Relaxed structures: Li2Ta3N5

Films of Li2Ta3N5 were cut with (001), (100) or (110) faces. Each has the bulk's composition, and bare surfaces. The in-plane lattice was held at the bulk's, and all atoms relaxed.

Li2Ta3N5 (C2/m), relaxed in r2SCAN:
{"group": "C2/m", "cell": {"a": 9.816, "b": 4.196, "c": 9.632, "beta": 91.05}, "sites": [["Li", "4i", 0.0426, 0, 0.3466], ["Li", "4i", 0.1481, 0, 0.0473], ["N", "4i", 0.0461, 0.5, 0.346], ["N", "4i", 0.0694, 0, 0.844], ["N", "4i", 0.1377, 0.5, 0.0539], ["N", "4i", 0.1544, 0, 0.5496], ["N", "4i", 0.2498, 0.5, 0.7507], ["Ta", "4i", 0.0547, 0.5, 0.8559], ["Ta", "4i", 0.1424, 0.5, 0.5469], ["Ta", "4i", 0.237, 0.5, 0.245]]}

Li2Ta3N5 (C2/m), relaxed in PBEsol:
{"group": "C2/m", "cell": {"a": 9.749, "b": 4.19, "c": 9.581, "beta": 90.88}, "sites": [["Li", "4i", 0.0432, 0, 0.3472], ["Li", "4i", 0.1473, 0, 0.048], ["N", "4i", 0.0462, 0.5, 0.347], ["N", "4i", 0.067, 0, 0.8441], ["N", "4i", 0.1397, 0.5, 0.0531], ["N", "4i", 0.1531, 0, 0.5492], ["N", "4i", 0.2492, 0, 0.2494], ["Ta", "4i", 0.0544, 0.5, 0.8558], ["Ta", "4i", 0.144, 0.5, 0.5475], ["Ta", "4i", 0.238, 0.5, 0.245]]}

Li2Ta3N5 (C2/m), relaxed in r2SCAN+D3(BJ):
{"group": "C2/m", "cell": {"a": 9.768, "b": 4.185, "c": 9.596, "beta": 90.99}, "sites": [["Li", "4i", 0.0431, 0, 0.3466], ["Li", "4i", 0.1479, 0, 0.0475], ["N", "4i", 0.0463, 0.5, 0.3461], ["N", "4i", 0.0682, 0, 0.8442], ["N", "4i", 0.1387, 0.5, 0.0534], ["N", "4i", 0.1537, 0, 0.5495], ["N", "4i", 0.2498, 0, 0.2493], ["Ta", "4i", 0.0545, 0.5, 0.8559], ["Ta", "4i", 0.1426, 0.5, 0.547], ["Ta", "4i", 0.2374, 0.5, 0.2447]]}

The (001) surface of Li2Ta3N5 (C2/m), 9.6 Å film, relaxed in r2SCAN:
20
Lattice="4.1958 0 0 -2.0979 4.9085 0 0 0 21.6716" pbc="T T F"
N 2.098 3.512 6.437
Ta 0 3.727 6.698
N 2.098 0.539 7.46
Li 0 0.48 7.577
Ta 2.098 2.463 8.376
N 0 2.554 8.388
N 2.098 4.329 9.343
Ta 0 4.523 9.538
N 2.098 1.537 10.273
Li 0 1.678 10.407
Li 2.098 3.526 11.264
N 0 3.667 11.399
Ta 2.098 0.681 12.133
N 0 0.875 12.329
Ta 0 2.742 13.295
N 2.098 2.651 13.283
Li 2.098 4.724 14.094
N 0 4.666 14.211
Ta 2.098 1.477 14.973
N 0 1.692 15.235

The (001) surface of Li2Ta3N5 (C2/m), 9.6 Å film, relaxed in PBEsol:
20
Lattice="4.19 0 0 -2.095 4.8744 0 0 0 21.6716" pbc="T T F"
N 2.095 3.495 6.457
Ta 0 3.688 6.708
N 2.095 0.533 7.476
Li 0 0.477 7.586
N 0 2.533 8.398
Ta 2.095 2.46 8.393
N 2.095 4.339 9.361
Ta 0 4.471 9.533
N 2.095 1.526 10.278
Li 0 1.605 10.379
Li 2.095 3.563 11.292
N 0 3.642 11.394
Ta 2.095 0.696 12.139
N 0 0.829 12.311
N 2.095 2.635 13.273
Ta 0 2.707 13.279
Li 2.095 4.691 14.085
N 0 4.635 14.196
Ta 2.095 1.48 14.964
N 0 1.673 15.215

The (001) surface of Li2Ta3N5 (C2/m), 9.6 Å film, relaxed in r2SCAN+D3(BJ):
20
Lattice="4.1847 0 0 -2.0924 4.8839 0 0 0 21.6716" pbc="T T F"
N 2.092 3.495 6.441
Ta 0 3.706 6.701
N 2.092 0.539 7.464
Li 0 0.483 7.589
N 0 2.54 8.396
Ta 2.092 2.45 8.387
N 2.092 4.322 9.347
Ta 0 4.499 9.54
N 2.092 1.538 10.279
Li 0 1.66 10.407
Li 2.092 3.518 11.264
N 0 3.64 11.393
Ta 2.092 0.679 12.132
N 0 0.856 12.324
N 2.092 2.638 13.275
Ta 0 2.728 13.284
Li 2.092 4.695 14.083
N 0 4.639 14.208
Ta 2.092 1.472 14.971
N 0 1.683 15.23

The (100) surface of Li2Ta3N5 (C2/m), 9.7 Å film, relaxed in r2SCAN:
40
Lattice="9.6321 0 0 0 4.1958 0 0 0 21.9045" pbc="T T F"
N 1.367 0 6.483
Li 6.111 0 6.609
Ta 1.157 2.098 6.701
N 6.143 2.098 6.743
N 9.108 2.098 7.426
N 4.283 0 7.602
Li 9.155 0 7.613
Ta 4.488 2.098 7.703
N 2.384 2.098 8.29
Ta 7.344 2.098 8.349
Ta 2.256 0 8.398
N 7.311 0 8.529
N 5.357 2.098 9.531
N 0.576 0 9.576
Ta 5.288 0 9.573
Li 0.484 2.098 9.585
N 8.178 2.098 10.311
N 3.351 0 10.405
Ta 8.211 0 10.517
Li 3.397 2.098 10.562
Li 6.386 2.098 11.342
Ta 1.572 0 11.388
N 6.431 0 11.499
N 1.604 2.098 11.594
Ta 4.494 0 12.332
N 9.206 0 12.328
Li 9.299 2.098 12.319
N 4.425 2.098 12.373
N 2.471 0 13.375
Ta 7.526 0 13.506
Ta 2.439 2.098 13.555
N 7.398 2.098 13.615
Ta 5.294 2.098 14.202
Li 0.628 0 14.291
N 5.5 0 14.302
N 0.675 2.098 14.478
N 3.639 2.098 15.162
Ta 8.625 2.098 15.203
Li 3.671 0 15.295
N 8.416 0 15.421

The (100) surface of Li2Ta3N5 (C2/m), 9.7 Å film, relaxed in PBEsol:
40
Lattice="9.5808 0 0 0 4.19 0 0 0 21.9045" pbc="T T F"
N 1.406 0 6.553
Li 6.137 0 6.642
Ta 1.203 2.095 6.76
N 6.149 2.095 6.754
N 9.099 2.095 7.473
N 4.309 0 7.601
Li 9.157 0 7.647
Ta 4.482 2.095 7.707
N 2.404 2.095 8.37
Ta 7.309 2.095 8.383
Ta 2.313 0 8.494
N 7.291 0 8.53
N 5.33 2.095 9.539
N 0.558 0 9.569
Ta 5.304 0 9.551
Li 0.496 2.095 9.588
N 8.148 2.095 10.336
N 3.36 0 10.428
Ta 8.209 0 10.503
Li 3.378 2.095 10.545
Ta 1.521 0 11.401
Li 6.353 2.095 11.359
N 6.37 0 11.476
N 1.582 2.095 11.568
N 9.172 0 12.335
Li 9.234 2.095 12.317
Ta 4.426 0 12.353
N 4.4 2.095 12.366
N 2.44 0 13.374
Ta 7.417 0 13.41
Ta 2.421 2.095 13.521
N 7.326 2.095 13.534
Ta 5.248 2.095 14.198
Li 0.574 0 14.258
N 5.422 0 14.304
N 0.632 2.095 14.431
Ta 8.527 2.095 15.144
N 3.581 2.095 15.151
Li 3.593 0 15.262
N 8.324 0 15.351

The (100) surface of Li2Ta3N5 (C2/m), 9.7 Å film, relaxed in r2SCAN+D3(BJ):
40
Lattice="9.5955 0 0 0 4.1847 0 0 0 21.9045" pbc="T T F"
N 1.378 0 6.5
Li 6.113 0 6.621
Ta 1.172 2.092 6.718
N 6.138 2.092 6.745
N 9.089 2.092 7.444
N 4.28 0 7.599
Li 9.138 0 7.637
Ta 4.481 2.092 7.702
N 2.387 2.092 8.319
Ta 2.269 0 8.427
Ta 7.324 2.092 8.358
N 7.292 0 8.534
N 5.339 2.092 9.535
N 0.568 0 9.577
Ta 5.277 0 9.57
Li 0.491 2.092 9.593
N 8.152 2.092 10.32
N 3.344 0 10.41
Ta 8.19 0 10.516
Li 3.383 2.092 10.556
Li 6.362 2.092 11.348
Ta 1.555 0 11.389
N 6.401 0 11.494
N 1.593 2.092 11.585
Ta 4.468 0 12.335
N 9.177 0 12.327
Li 9.255 2.092 12.311
N 4.407 2.092 12.369
N 2.453 0 13.37
Ta 7.476 0 13.477
Ta 2.422 2.092 13.546
N 7.358 2.092 13.585
Ta 5.264 2.092 14.202
Li 0.607 0 14.268
N 5.465 0 14.305
N 0.656 2.092 14.461
N 3.607 2.092 15.159
Ta 8.573 2.092 15.186
Li 3.632 0 15.284
N 8.367 0 15.404

The (110) surface of Li2Ta3N5 (C2/m), 7.7 Å film, relaxed in r2SCAN:
40
Lattice="9.6321 -0.0141 0 -0.0829 5.3374 0 0 0 20.3666" pbc="T T F"
Li 6.006 4.366 6.481
N 1.369 4.581 6.678
N 4.234 3.694 6.935
Li 9.199 3.71 6.972
N 7.176 3.006 7.343
Ta 2.374 3.11 7.408
N 0.46 2.051 7.65
Ta 5.215 2.151 7.896
N 3.319 1.24 8.016
Ta 1.316 0.352 8.242
N 6.306 0.421 8.232
Ta 8.172 1.435 8.281
Ta 4.385 4.801 8.849
N 9.032 4.944 8.755
Ta 7.135 4.114 9.132
N 2.366 3.917 9.196
N 5.278 2.915 9.65
Li 0.394 3.102 9.6
Li 3.295 1.994 9.922
N 8.121 2.281 9.949
N 1.507 1.035 10.417
Li 6.332 1.322 10.444
N 4.349 0.401 10.717
Li 9.233 0.215 10.767
Ta 2.41 4.54 11.235
N 7.178 4.736 11.17
Ta 5.159 3.853 11.518
N 0.512 3.71 11.612
Ta 1.455 1.881 12.086
N 3.321 2.895 12.134
Ta 8.311 2.964 12.124
N 6.308 2.076 12.351
Ta 4.412 1.165 12.47
N 9.168 1.265 12.716
Ta 7.253 0.206 12.958
N 2.451 0.31 13.023
Li 0.346 4.944 13.395
N 5.31 4.96 13.432
N 8.175 4.073 13.688
Li 3.538 4.287 13.886

The (110) surface of Li2Ta3N5 (C2/m), 7.7 Å film, relaxed in PBEsol:
40
Lattice="9.5808 -0.0001 0 -0.0747 5.305 0 0 0 20.3666" pbc="T T F"
Li 5.993 4.357 6.516
N 1.368 4.547 6.678
N 4.222 3.687 6.947
Li 9.146 3.696 6.988
N 7.142 2.988 7.346
Ta 2.36 3.068 7.413
N 0.446 2.035 7.652
Ta 5.205 2.135 7.905
N 3.305 1.215 8.012
Ta 1.311 0.34 8.257
N 6.273 0.398 8.251
Ta 8.126 1.423 8.285
Ta 4.329 4.792 8.824
N 8.995 4.896 8.767
N 2.355 3.869 9.205
Ta 7.121 4.079 9.162
Li 0.403 3.065 9.598
N 5.238 2.927 9.653
Li 3.288 2.002 9.926
N 8.079 2.27 9.967
N 1.501 1.04 10.399
Li 6.293 1.308 10.44
N 4.342 0.383 10.714
Li 9.178 0.245 10.769
Ta 2.384 4.536 11.205
N 7.151 4.746 11.161
Ta 5.177 3.823 11.543
N 0.511 3.719 11.599
Ta 1.455 1.887 12.082
N 3.307 2.912 12.116
Ta 8.269 2.97 12.109
N 6.276 2.095 12.354
Ta 4.376 1.175 12.462
N 9.135 1.275 12.715
Ta 7.22 0.242 12.953
N 2.438 0.322 13.021
Li 0.36 4.919 13.379
N 5.284 4.928 13.42
N 8.138 4.068 13.689
Li 3.513 4.258 13.85

The (110) surface of Li2Ta3N5 (C2/m), 7.7 Å film, relaxed in r2SCAN+D3(BJ):
40
Lattice="9.5955 -0.0088 0 -0.0796 5.3127 0 0 0 20.3666" pbc="T T F"
Li 5.995 4.363 6.494
N 1.362 4.564 6.675
N 4.224 3.685 6.932
Li 9.16 3.7 6.982
N 7.155 2.997 7.344
Ta 2.366 3.093 7.401
N 0.457 2.043 7.65
Ta 5.202 2.145 7.894
N 3.309 1.233 8.015
Ta 1.315 0.349 8.246
N 6.285 0.417 8.234
Ta 8.144 1.427 8.282
Ta 4.368 4.782 8.85
N 9.005 4.916 8.764
Ta 7.114 4.094 9.143
N 2.358 3.894 9.194
Li 0.399 3.081 9.602
N 5.259 2.901 9.651
Li 3.284 1.993 9.92
N 8.093 2.267 9.954
N 1.5 1.039 10.413
Li 6.308 1.313 10.447
N 4.333 0.405 10.716
Li 9.194 0.225 10.765
Ta 2.399 4.525 11.224
N 7.154 4.725 11.173
Ta 5.145 3.837 11.517
N 0.507 3.702 11.603
Ta 1.448 1.879 12.084
N 3.307 2.889 12.133
Ta 8.278 2.957 12.12
N 6.284 2.073 12.351
Ta 4.391 1.161 12.473
N 9.135 1.263 12.716
Ta 7.226 0.213 12.965
N 2.438 0.309 13.022
Li 0.353 4.919 13.385
N 5.289 4.934 13.435
N 8.15 4.055 13.692
Li 3.518 4.256 13.873
